Relaxed structures: Cs2RbNbOF5

Films of Cs2RbNbOF5 with (100) faces were cut to different thicknesses. Each has the bulk's composition, and bare surfaces. Indices refer to the conventional cell of the ordered crystal (I4mm). On the cubic axes of the simpler crystal in which O and F aren't told apart, (100) is of the type {110}. The in-plane lattice was held at the bulk's, and all atoms relaxed.

Cs2RbNbOF5 (I4mm), relaxed in r2SCAN+D3(BJ)-ATM:
{"group": "I4mm", "cell": {"a": 6.648, "c": 9.32}, "sites": [["Cs", "4b", 0, 0.5, 0.0044], ["F", "2a", 0, 0, 0.4704], ["F", "8c", 0.218, 0.218, 0.27], ["Nb", "2a", 0, 0, 0.2423], ["O", "2a", 0, 0, 0.0512], ["Rb", "2a", 0, 0, 0.7563]]}

The (100) surface of Cs2RbNbOF5 (I4mm), 6.6 Å film, relaxed in r2SCAN:
20
Lattice="6.6729 0 0 0 9.3574 0 0 0 19.2059" pbc="T T F"
F 1.825 2.16 6.92
F 4.848 2.16 6.92
Rb 3.336 6.957 7.582
Cs 0 0.172 8.024
Cs 0 4.311 8.024
Nb 3.336 2.414 8.207
O 3.336 4.194 8.229
F 3.336 0.269 8.314
F 1.44 6.886 9.515
F 5.233 6.886 9.515
F 1.897 2.207 9.691
F 4.776 2.207 9.691
F 0 4.948 10.892
Nb 0 7.093 10.999
O 0 8.873 10.977
Cs 3.336 4.851 11.182
Cs 3.336 8.99 11.182
Rb 0 2.278 11.624
F 1.511 6.839 12.286
F 5.162 6.839 12.286

The (100) surface of Cs2RbNbOF5 (I4mm), 6.6 Å film, relaxed in PBEsol:
20
Lattice="6.6328 0 0 0 9.3181 0 0 0 19.2059" pbc="T T F"
F 1.817 2.156 6.943
F 4.816 2.156 6.943
Rb 3.316 6.92 7.574
Cs 0 0.18 8.036
Cs 0 4.288 8.034
Nb 3.316 2.399 8.227
F 3.316 0.266 8.33
O 3.316 4.181 8.253
F 1.429 6.856 9.511
F 5.204 6.856 9.511
F 1.887 2.197 9.695
F 4.745 2.197 9.695
F 0 4.925 10.876
Nb 0 7.058 10.979
O 0 8.84 10.953
Cs 3.316 4.839 11.17
Cs 3.316 8.947 11.172
Rb 0 2.261 11.632
F 1.499 6.815 12.263
F 5.133 6.815 12.263

The (100) surface of Cs2RbNbOF5 (I4mm), 6.6 Å film, relaxed in r2SCAN+D3(BJ)-ATM:
20
Lattice="6.6479 0 0 0 9.3188 0 0 0 19.2059" pbc="T T F"
F 1.816 2.15 6.917
F 4.832 2.15 6.917
Rb 3.324 6.93 7.574
Cs 0 0.164 8.028
Cs 0 4.299 8.024
Nb 3.324 2.405 8.206
O 3.324 4.184 8.228
F 3.324 0.262 8.315
F 1.439 6.858 9.515
F 5.209 6.858 9.515
F 1.885 2.199 9.691
F 4.762 2.199 9.691
F 0 4.922 10.89
Nb 0 7.064 11
O 0 8.844 10.978
Cs 3.324 4.823 11.178
Cs 3.324 8.959 11.181
Rb 0 2.27 11.632
F 1.508 6.809 12.289
F 5.14 6.809 12.289

The (100) surface of Cs2RbNbOF5 (I4mm), 9.9 Å film, relaxed in r2SCAN:
30
Lattice="6.6729 0 0 0 9.3574 0 0 0 22.5221" pbc="T T F"
F 1.796 2.143 6.738
F 4.877 2.143 6.738
Rb 3.336 6.96 7.819
Nb 3.336 2.418 7.974
Cs 0 0.136 8.081
O 3.336 4.196 8.077
Cs 0 4.351 8.091
F 3.336 0.284 8.195
F 1.884 2.216 9.433
F 4.789 2.216 9.433
F 1.371 6.831 9.668
F 5.302 6.831 9.668
Rb 0 2.252 11.261
Cs 3.336 4.728 11.261
F 0 4.942 11.261
Nb 0 7.071 11.261
O 0 8.857 11.261
Cs 3.336 9.29 11.261
F 1.371 6.831 12.854
F 5.302 6.831 12.854
F 1.884 2.216 13.089
F 4.789 2.216 13.089
F 3.336 0.284 14.327
Cs 0 0.136 14.441
O 3.336 4.196 14.445
Cs 0 4.351 14.431
Nb 3.336 2.418 14.548
Rb 3.336 6.96 14.703
F 1.796 2.143 15.784
F 4.877 2.143 15.784

The (100) surface of Cs2RbNbOF5 (I4mm), 9.9 Å film, relaxed in PBEsol:
30
Lattice="6.6328 0 0 0 9.3181 0 0 0 22.5221" pbc="T T F"
F 1.785 2.158 6.769
F 4.848 2.158 6.769
Rb 3.316 6.922 7.801
Cs 0 0.153 8.041
Nb 3.316 2.4 8.004
O 3.316 4.177 8.143
Cs 0 4.315 8.057
F 3.316 0.278 8.209
F 1.866 2.184 9.444
F 4.767 2.184 9.444
F 1.384 6.806 9.735
F 5.249 6.806 9.735
Rb 0 2.248 11.261
Cs 3.316 4.713 11.261
F 0 4.922 11.261
Nb 0 7.04 11.261
O 0 8.823 11.261
Cs 3.316 9.264 11.261
F 1.384 6.806 12.787
F 5.249 6.806 12.787
F 1.866 2.184 13.078
F 4.767 2.184 13.078
F 3.316 0.278 14.313
O 3.316 4.177 14.379
Cs 0 0.153 14.481
Nb 3.316 2.4 14.518
Cs 0 4.315 14.465
Rb 3.316 6.922 14.721
F 1.785 2.158 15.753
F 4.848 2.158 15.753

The (100) surface of Cs2RbNbOF5 (I4mm), 9.9 Å film, relaxed in r2SCAN+D3(BJ)-ATM:
30
Lattice="6.6479 0 0 0 9.3188 0 0 0 22.5221" pbc="T T F"
F 1.785 2.131 6.741
F 4.862 2.131 6.741
Rb 3.324 6.933 7.81
Nb 3.324 2.408 7.978
Cs 0 0.125 8.09
O 3.324 4.186 8.081
Cs 0 4.338 8.102
F 3.324 0.277 8.203
F 1.876 2.207 9.438
F 4.772 2.207 9.438
F 1.371 6.806 9.668
F 5.277 6.806 9.668
Rb 0 2.245 11.261
Cs 3.324 4.71 11.261
F 0 4.92 11.261
Nb 0 7.045 11.261
O 0 8.83 11.261
Cs 3.324 9.239 11.261
F 1.371 6.806 12.854
F 5.277 6.806 12.854
F 1.876 2.207 13.084
F 4.772 2.207 13.084
F 3.324 0.277 14.319
Cs 0 0.125 14.432
O 3.324 4.186 14.442
Cs 0 4.338 14.42
Nb 3.324 2.408 14.544
Rb 3.324 6.933 14.712
F 1.785 2.131 15.781
F 4.862 2.131 15.781

The (100) surface of Cs2RbNbOF5 (I4mm), 13.3 Å film, relaxed in r2SCAN:
40
Lattice="6.6729 0 0 0 9.3574 0 0 0 25.8384" pbc="T T F"
F 1.807 2.142 6.795
F 4.866 2.142 6.795
Rb 3.336 6.97 7.683
Nb 3.336 2.419 8.05
Cs 0 0.165 8.07
O 3.336 4.197 8.131
Cs 0 4.317 8.051
F 3.336 0.286 8.268
F 1.88 2.227 9.52
F 4.792 2.227 9.52
F 1.401 6.87 9.54
F 5.272 6.87 9.54
F 0 4.945 11.038
Nb 0 7.08 11.066
Cs 3.336 4.65 11.23
O 0 8.86 11.154
Cs 3.336 9.336 11.278
Rb 0 2.271 11.434
F 1.417 6.781 12.561
F 5.255 6.781 12.561
F 1.919 2.103 13.277
F 4.754 2.103 13.277
Rb 3.336 6.95 14.405
Cs 0 4.658 14.56
Cs 0 9.329 14.608
O 3.336 4.182 14.685
F 3.336 0.266 14.8
Nb 3.336 2.401 14.773
F 1.935 2.191 16.299
F 4.738 2.191 16.299
F 1.456 6.905 16.318
F 5.217 6.905 16.318
F 0 4.964 17.571
O 0 8.876 17.707
Cs 3.336 4.843 17.768
Nb 0 7.097 17.788
Cs 3.336 8.996 17.787
Rb 0 2.292 18.156
F 1.529 6.821 19.044
F 5.144 6.821 19.044

The (100) surface of Cs2RbNbOF5 (I4mm), 13.3 Å film, relaxed in PBEsol:
40
Lattice="6.6328 0 0 0 9.3181 0 0 0 25.8384" pbc="T T F"
F 1.793 2.141 6.844
F 4.84 2.141 6.844
Rb 3.316 6.938 7.657
Cs 0 4.295 8.038
Cs 0 0.163 8.081
Nb 3.316 2.404 8.089
O 3.316 4.186 8.178
F 3.316 0.282 8.302
F 1.87 2.213 9.553
F 4.763 2.213 9.553
F 1.399 6.854 9.566
F 5.234 6.854 9.566
F 0 4.915 11.005
Nb 0 7.04 11.067
Cs 3.316 4.675 11.178
O 0 8.822 11.164
Cs 3.316 9.301 11.246
Rb 0 2.26 11.452
F 1.404 6.727 12.547
F 5.229 6.727 12.547
F 1.912 2.068 13.291
F 4.721 2.068 13.291
Rb 3.316 6.919 14.386
Cs 0 4.642 14.592
Cs 0 0.016 14.661
O 3.316 4.163 14.674
F 3.316 0.256 14.834
Nb 3.316 2.381 14.772
F 1.918 2.195 16.272
F 4.715 2.195 16.272
F 1.446 6.872 16.286
F 5.186 6.872 16.286
F 0 4.941 17.537
Nb 0 7.063 17.749
O 0 8.845 17.661
Cs 3.316 4.822 17.758
Cs 3.316 8.954 17.8
Rb 0 2.279 18.182
F 1.524 6.8 18.994
F 5.109 6.8 18.994

The (100) surface of Cs2RbNbOF5 (I4mm), 13.3 Å film, relaxed in r2SCAN+D3(BJ)-ATM:
40
Lattice="6.6479 0 0 0 9.3188 0 0 0 25.8384" pbc="T T F"
F 1.798 2.133 6.803
F 4.85 2.133 6.803
Rb 3.324 6.943 7.683
Cs 0 0.157 8.085
Nb 3.324 2.409 8.062
O 3.324 4.188 8.143
Cs 0 4.307 8.067
F 3.324 0.279 8.281
F 1.871 2.217 9.532
F 4.776 2.217 9.532
F 1.4 6.843 9.544
F 5.248 6.843 9.544
F 0 4.921 11.044
Nb 0 7.052 11.071
Cs 3.324 4.625 11.245
O 0 8.832 11.162
Cs 3.324 9.288 11.289
Rb 0 2.264 11.439
F 1.413 6.754 12.567
F 5.234 6.754 12.567
F 1.911 2.094 13.271
F 4.737 2.094 13.271
Rb 3.324 6.923 14.4
Cs 0 4.629 14.549
Cs 0 9.284 14.594
O 3.324 4.173 14.676
F 3.324 0.262 14.794
Nb 3.324 2.393 14.767
F 1.924 2.184 16.295
F 4.724 2.184 16.295
F 1.452 6.876 16.306
F 5.195 6.876 16.306
F 0 4.938 17.558
O 0 8.847 17.696
Cs 3.324 4.816 17.753
Nb 0 7.069 17.777
Cs 3.324 8.966 17.771
Rb 0 2.283 18.155
F 1.526 6.792 19.035
F 5.122 6.792 19.035
